Computed properties of MnNbS4 (P2/m)

MnNbS4 was built from NbS2 (R-3m) by replacing 50% of the Nb by W in an ordered pattern, then replacing W by Mn.

Structure relaxed by r2SCAN+D3(BJ) in the program VASP. Also run on that structure: the hybrid HSE06+D3(BJ) (VASP).

Computing times, on virtual CPUs of a shared Intel Xeon server
Method | k-points | One run
r2SCAN+D3(BJ) (VASP) | 7×11×6 | 4.9 min on 6 CPUs
HSE06+D3(BJ) (VASP) | 6×10×6 | 70 min on 16 CPUs
One run is the wall time to compute the 6-atom cell from scratch, at fixed geometry with those k-points, plus any analysis of its bands, orbitals and charges, which differs between methods. HSE06+D3(BJ) (VASP) takes its exact exchange from every second k-point along each axis.

A machine-learned potential finds that this structure, once disturbed, distorts and gains at least 11 meV per atom. r2SCAN+D3(BJ) tends to overstate a metal's moments. The formation energy's elemental references include antiferromagnetic fcc Mn and the S8 molecule. Optical values are for the mean permittivity over polarisations, from direct transitions, broadened by 0.1 eV or more, and lack excitons, local fields and phonons. They have a k-mesh of their own (12×18×10), which can leave them a few per cent off. Free electrons have Gaussian fillings of 0.2 eV here, and an assumed damping of 0.1 eV. In tests on known metals, the reflectance of orange or red light was typically 5 points off, but up to 30 in coloured ones such as copper and gold. Where d or f shells are partly filled, semilocal DFT can put their empty levels several eV too low, or make an insulator a metal, and the spectrum is then far off. HSE06+D3(BJ) tends to make a metal's bands too wide and its moments too large, so a GGA is often nearer to measurement. Bulk MnNbS4 was computed with parallel spins. At its relaxed geometry under rev-vdW-DF2, the lower of two antiparallel starts ends within 15 meV per magnetic atom, so the true order is left open. That test may not hold for r2SCAN+D3(BJ), which finds much larger moments.

data_MnNbS4
_symmetry_space_group_name_H-M 'P2/m'
_symmetry_Int_Tables_number 10
_cell_length_a 5.913
_cell_length_b 3.427
_cell_length_c 6.122
_cell_angle_alpha 90
_cell_angle_beta 107.51
_cell_angle_gamma 90
loop_
_atom_site_label
_atom_site_fract_x
_atom_site_fract_y
_atom_site_fract_z
S1 0.7546 0 0.2448
S2 0.2373 0.5 0.2371
Mn1 0 0 0
Nb1 0.5 0.5 0

Formation energy (eV/atom): r2SCAN+D3(BJ) gives −1.011
Spin moment per atom (μB): r2SCAN+D3(BJ) gives 0.62, HSE06+D3(BJ) gives 0.63
Volume per atom (Å³): r2SCAN+D3(BJ) gives 19.72
Reflectance at 589 nm (%): r2SCAN+D3(BJ) gives 39.8

It has no band gap in r2SCAN+D3(BJ), and the states at the Fermi level are mainly Nb d, S p and Mn d. It has none in HSE06+D3(BJ) either. LDA in the program GPAW disagrees on the spin moment per atom, giving 0.29 μB. Rev-vdW-DF2 in the program VASP disagrees on the spin moment per atom, giving 0.36 μB.